Relaxed structures: HfW2

In HfW2, one Hf atom in 8 was replaced by Na or Zr. All runs used one cell of 24 atoms, in which the atoms and the lattice relaxed.

Na substituting for Hf in HfW2 (Fd-3m), 1 in 8, relaxed in PBEsol:
{"group": "P-43m", "cell": {"a": 7.544}, "sites": [["Hf", "3c", 0, 0.5, 0.5], ["Hf", "4e", 0.2506, 0.2506, 0.2506], ["Na", "1a", 0, 0, 0], ["W", "4e", 0.3751, 0.3751, 0.6249], ["W", "12i", 0.1258, 0.1258, 0.6239]]}

Zr substituting for Hf in HfW2 (Fd-3m), 1 in 8, relaxed in PBEsol:
{"group": "P-43m", "cell": {"a": 7.546}, "sites": [["Hf", "3c", 0, 0.5, 0.5], ["Hf", "4e", 0.2502, 0.2502, 0.2502], ["W", "4e", 0.3751, 0.3751, 0.6249], ["W", "12i", 0.1253, 0.1253, 0.6246], ["Zr", "1a", 0, 0, 0]]}
